Relaxed structures from a DFT study of a vacancy on O's site in ZnInGaO4 (R3m); ordered model, (1 Zn + 3 In)-coordinated O site

They can include metastable forms, forms that only their symmetry keeps from distorting, and reference structures, such as a clean host or a free molecule. Many lattices were held, and may come from another functional.

A supercell with the defect (9 Ga, 9 In, 35 O and 9 Zn atoms, charge +2), relaxed in r2SCAN:
62
Lattice="-4.9757 -8.6182 0 -9.9514 0 0 3.3171 -3.8303 -8.603" pbc="T T T"
Zn -6.633 -9.574 -8.593
Zn -1.688 -6.719 -8.284
O -0.012 -7.67 -8.095
O -1.674 -4.792 -8.095
O 1.668 -4.781 -8.081
O -8.309 -10.542 -8.044
O -4.969 -10.513 -8.037
O -1.652 -10.531 -8.04
O -6.613 -7.663 -8.037
O -3.346 -7.677 -8.043
O -4.971 -4.782 -8.04
O -8.292 -6.714 -6.153
O -1.671 -6.711 -6.155
O -0.008 -3.826 -6.153
Ga -11.601 -10.54 -6.089
Ga -8.302 -10.54 -6.089
Ga -4.978 -10.536 -6.065
Ga -9.932 -7.652 -6.093
Ga -6.636 -7.663 -6.065
Ga -8.314 -4.801 -6.13
Ga -4.976 -4.779 -6.089
Ga -1.64 -4.777 -6.093
O -9.95 -9.564 -6.026
O -6.658 -9.591 -6.04
O -3.299 -9.589 -6.023
Ga -3.343 -7.677 -6.025
O -4.977 -6.682 -6.023
O -6.645 -3.838 -6.019
O -3.305 -3.836 -6.025
O -9.959 -7.564 -4.159
O -8.38 -4.839 -4.172
O -1.58 -4.843 -4.158
O -6.656 -7.654 -4.103
O -3.296 -7.649 -4.09
O -4.971 -4.708 -4.052
O -6.562 -1.952 -4.053
O -0.005 -1.937 -4.103
O -3.385 -1.955 -4.048
In -9.948 -9.43 -3.207
In -6.763 -3.905 -3.229
In -3.189 -3.901 -3.206
In -13.271 -9.58 -3.044
In -6.632 -9.575 -3.032
In -11.603 -6.699 -3.001
In -8.296 -6.698 -3.015
In -4.98 -6.703 -3.044
In -9.949 -3.836 -3.015
O -11.574 -8.648 -2.006
O -8.331 -8.64 -1.999
O -4.968 -8.614 -1.989
O -9.949 -5.744 -1.959
O -6.624 -5.692 -2.003
O -3.324 -5.7 -2.006
O -8.242 -2.891 -2.003
O -1.696 -2.895 -1.999
Zn -11.621 -8.612 -0.037
Zn -8.288 -8.595 -0.014
Zn -4.969 -8.613 -0.025
Zn -6.637 -5.754 -0.022
Zn -3.318 -5.756 -0.037
Zn -11.588 -2.878 -0.014
Zn -8.302 -2.869 -0.023

A supercell with the defect (25 Ga, 25 In, 99 O and 25 Zn atoms, charge +2), relaxed in r2SCAN:
174
Lattice="-8.2929 -4.7879 8.603 0 9.5758 8.603 -8.2929 4.7879 -8.603" pbc="T T T"
Zn -8.294 4.787 -8.268
O -8.294 4.787 -6.131
Ga -9.978 3.815 -6.041
Ga -6.609 3.815 -6.041
Ga -8.294 6.733 -6.041
O -9.946 3.833 -4.114
O -6.641 3.833 -4.114
O -8.294 6.695 -4.114
In -13.266 1.917 -3.03
In -9.95 1.914 -3.041
In -6.637 1.914 -3.041
In -3.322 1.917 -3.03
In -11.61 4.79 -3.041
In -8.294 4.787 -3.012
In -4.977 4.79 -3.041
In -9.954 7.658 -3.041
In -6.633 7.658 -3.041
In -8.294 10.528 -3.03
O -11.618 2.868 -1.985
O -8.294 2.867 -1.985
O -4.97 2.868 -1.985
O -9.957 5.748 -1.985
O -6.631 5.748 -1.985
O -8.294 8.625 -1.985
Zn -11.613 2.871 -0.007
Zn -8.294 2.87 -0.012
Zn -4.975 2.871 -0.008
Zn -9.954 5.746 -0.012
Zn -6.633 5.746 -0.012
Zn -8.294 8.619 -0.008
O -13.287 1.905 0.537
O -9.954 1.911 0.541
O -6.633 1.911 0.541
O -3.301 1.905 0.537
O -11.615 4.787 0.541
O -8.294 4.787 0.539
O -4.972 4.788 0.541
O -9.955 7.664 0.541
O -6.633 7.664 0.541
O -8.294 10.552 0.537
Ga -11.601 -0.968 2.531
Ga -4.986 -0.968 2.531
Ga -8.294 -0.925 2.486
O -13.265 -0.012 2.498
O -9.961 0.003 2.48
O -6.626 0.003 2.48
O -3.322 -0.012 2.499
Ga -13.274 1.912 2.518
Ga -9.956 1.92 2.51
Ga -6.631 1.92 2.51
Ga -3.313 1.912 2.518
O -14.936 2.882 2.498
O -11.621 2.866 2.486
O -8.294 2.869 2.498
O -4.967 2.867 2.486
O -1.652 2.882 2.498
Ga -14.931 4.8 2.531
Ga -11.609 4.781 2.51
Ga -8.294 4.787 2.502
Ga -4.979 4.781 2.51
Ga -1.656 4.801 2.531
O -13.27 5.736 2.48
O -9.955 5.746 2.498
O -6.632 5.747 2.498
O -3.317 5.736 2.48
Ga -13.241 7.644 2.486
Ga -3.346 7.644 2.486
Ga -9.946 7.661 2.51
Ga -6.641 7.661 2.51
O -11.603 8.623 2.48
O -8.294 8.629 2.486
O -4.984 8.623 2.48
Ga -11.624 10.529 2.531
Ga -8.294 10.538 2.518
Ga -4.963 10.529 2.531
O -9.964 11.492 2.499
O -6.623 11.492 2.499
O -8.294 -0.832 4.441
O -13.16 7.597 4.441
O -3.427 7.597 4.441
O -11.598 -0.961 4.489
O -4.989 -0.961 4.489
O -13.276 1.911 4.471
O -9.962 1.924 4.464
O -6.626 1.924 4.464
O -3.311 1.911 4.471
O -14.924 4.8 4.489
O -11.607 4.774 4.464
O -8.294 4.787 4.454
O -4.98 4.774 4.464
O -1.663 4.8 4.489
O -9.939 7.663 4.464
O -6.648 7.663 4.464
O -11.62 10.523 4.489
O -8.294 10.541 4.471
O -4.968 10.523 4.489
In -8.294 -2.699 5.388
In -14.777 8.531 5.388
In -1.81 8.531 5.388
In -11.613 2.871 5.542
In -8.294 2.881 5.517
In -4.974 2.871 5.542
In -9.945 5.741 5.517
In -6.642 5.741 5.517
In -8.294 8.62 5.542
In -9.968 0.044 5.565
In -6.62 0.044 5.565
In -13.239 5.709 5.565
In -3.348 5.71 5.565
In -11.565 8.609 5.565
In -5.022 8.609 5.565
O -9.913 -1.923 6.597
O -6.674 -1.923 6.597
O -11.615 0.965 6.624
O -8.294 0.981 6.616
O -4.972 0.965 6.624
O -13.265 3.822 6.624
O -9.947 3.833 6.595
O -6.64 3.833 6.595
O -3.322 3.822 6.624
O -14.915 6.74 6.597
O -11.59 6.69 6.616
O -8.294 6.697 6.595
O -4.997 6.691 6.616
O -1.673 6.74 6.597
O -13.295 9.545 6.597
O -3.292 9.545 6.597
O -9.943 9.575 6.624
O -6.644 9.575 6.624
Zn -9.943 3.835 8.547
Zn -6.644 3.835 8.547
Zn -8.294 6.693 8.547
Zn -9.954 -1.895 8.584
Zn -6.634 -1.895 8.584
Zn -11.605 0.956 8.598
Zn -8.294 0.988 8.581
Zn -4.982 0.956 8.598
Zn -13.268 3.835 8.598
Zn -3.319 3.835 8.598
Zn -14.911 6.69 8.584
Zn -11.584 6.687 8.581
Zn -5.003 6.687 8.581
Zn -1.676 6.69 8.584
Zn -13.251 9.566 8.584
Zn -9.956 9.571 8.598
Zn -6.631 9.571 8.598
Zn -3.337 9.567 8.584
O -8.294 -2.872 9.128
O -11.584 2.887 9.147
O -5.003 2.887 9.147
O -14.927 8.617 9.128
O -8.294 8.587 9.147
O -1.661 8.617 9.128
O -9.927 0.011 9.159
O -6.66 0.011 9.159
O -8.294 2.905 9.186
O -9.924 5.729 9.186
O -6.663 5.729 9.186
O -13.247 5.761 9.159
O -3.34 5.76 9.16
O -11.613 8.59 9.16
O -4.974 8.59 9.16
Ga -8.294 2.893 11.132
Ga -9.934 5.735 11.132
Ga -6.653 5.735 11.132
O -8.294 1 11.174
O -9.966 3.822 11.23
O -6.621 3.822 11.23
O -11.574 6.681 11.174
O -8.294 6.719 11.23
O -5.013 6.681 11.174
O -8.294 2.956 13.178
O -9.88 5.703 13.178
O -6.708 5.703 13.178

A supercell with the defect (9 Ga, 9 In, 35 O and 9 Zn atoms, charge +2), relaxed in HSE06:
62
Lattice="-4.9688 -8.6062 0 -9.9376 0 0 3.3125 -3.825 -8.6122" pbc="T T T"
Zn -1.684 -6.709 -8.283
O -8.299 -10.528 -8.059
O -1.651 -10.516 -8.056
O -3.342 -7.666 -8.053
O -0.011 -7.661 -8.102
O -4.964 -4.777 -8.056
O -1.672 -4.783 -8.102
O 1.663 -4.776 -8.095
O -4.963 -10.5 -8.049
O -6.606 -7.653 -8.05
O -8.28 -6.704 -6.161
O -1.669 -6.702 -6.162
O -0.008 -3.82 -6.161
Ga -11.588 -10.525 -6.11
Ga -8.292 -10.525 -6.11
Ga -4.973 -10.522 -6.08
O -6.652 -9.579 -6.052
Ga -6.629 -7.653 -6.08
Ga -9.916 -7.642 -6.106
Ga -8.304 -4.795 -6.148
Ga -4.97 -4.774 -6.11
Ga -1.638 -4.767 -6.106
O -9.937 -9.553 -6.035
O -3.295 -9.577 -6.036
Ga -3.341 -7.668 -6.037
O -4.972 -6.673 -6.035
O -6.635 -3.832 -6.034
O -3.304 -3.83 -6.035
O -9.945 -7.552 -4.175
O -8.372 -4.834 -4.189
O -1.575 -4.838 -4.175
O -6.646 -7.645 -4.116
O -3.294 -7.64 -4.104
O -4.966 -4.698 -4.061
O -6.551 -1.953 -4.062
O -3.385 -1.955 -4.057
O -0.006 -1.934 -4.117
In -6.761 -3.904 -3.26
In -9.936 -9.411 -3.24
In -3.18 -3.9 -3.239
In -13.253 -9.569 -3.064
In -6.625 -9.563 -3.053
In -4.975 -6.694 -3.064
In -11.589 -6.692 -3.022
In -8.284 -6.69 -3.036
In -9.935 -3.831 -3.037
O -11.556 -8.636 -2.036
O -8.323 -8.629 -2.028
O -4.963 -8.603 -2.015
O -9.936 -5.737 -1.987
O -6.618 -5.684 -2.031
O -3.319 -5.691 -2.035
O -8.231 -2.89 -2.031
O -1.696 -2.894 -2.028
Zn -11.604 -8.601 -0.059
Zn -3.314 -5.747 -0.058
Zn -8.279 -8.585 -0.034
Zn -4.964 -8.602 -0.044
Zn -9.936 -5.735 -0.009
Zn -6.63 -5.744 -0.041
Zn -11.575 -2.876 -0.034
Zn -8.29 -2.868 -0.041

A supercell with the defect (9 Ga, 9 In, 35 O and 9 Zn atoms, charge +2), relaxed in PBEsol:
62
Lattice="-4.9748 -8.6167 0 -9.9497 0 0 3.3166 -3.8296 -8.5971" pbc="T T T"
Zn -1.686 -6.716 -8.289
O -8.309 -10.541 -8.056
O -1.653 -10.53 -8.052
O -3.346 -7.675 -8.055
O -0.011 -7.671 -8.105
O -4.972 -4.781 -8.052
O -1.675 -4.789 -8.104
O 1.668 -4.78 -8.091
O -4.969 -10.511 -8.047
O -6.613 -7.662 -8.047
O -8.291 -6.713 -6.166
O -1.671 -6.711 -6.164
O -0.008 -3.826 -6.165
Ga -11.601 -10.538 -6.1
Ga -8.301 -10.538 -6.1
Ga -4.978 -10.535 -6.074
O -6.659 -9.59 -6.051
Ga -9.93 -7.652 -6.1
Ga -6.636 -7.662 -6.074
Ga -8.313 -4.801 -6.139
Ga -4.976 -4.779 -6.1
Ga -1.642 -4.775 -6.099
O -9.949 -9.564 -6.032
O -3.3 -9.588 -6.035
Ga -3.343 -7.676 -6.034
O -4.977 -6.683 -6.034
O -6.644 -3.838 -6.024
O -3.307 -3.836 -6.032
O -9.958 -7.562 -4.166
O -8.382 -4.841 -4.181
O -1.579 -4.843 -4.166
O -6.655 -7.654 -4.111
O -3.297 -7.649 -4.099
O -4.972 -4.711 -4.061
O -6.565 -1.951 -4.062
O -3.382 -1.953 -4.057
O -0.006 -1.938 -4.112
In -9.948 -9.43 -3.217
In -6.764 -3.906 -3.24
In -3.19 -3.901 -3.216
In -13.27 -9.58 -3.055
In -4.981 -6.703 -3.054
In -6.633 -9.574 -3.042
In -11.603 -6.7 -3.009
In -8.295 -6.699 -3.023
In -9.948 -3.835 -3.023
O -11.574 -8.648 -2.017
O -8.331 -8.64 -2.007
O -4.969 -8.614 -2.001
O -9.949 -5.744 -1.97
O -6.625 -5.693 -2.013
O -3.326 -5.7 -2.016
O -8.242 -2.892 -2.013
O -1.698 -2.895 -2.008
Zn -11.62 -8.611 -0.051
Zn -3.319 -5.756 -0.05
Zn -8.288 -8.594 -0.025
Zn -4.969 -8.612 -0.04
Zn -6.636 -5.752 -0.035
Zn -9.949 -5.742 -0.003
Zn -11.588 -2.878 -0.025
Zn -8.3 -2.869 -0.035
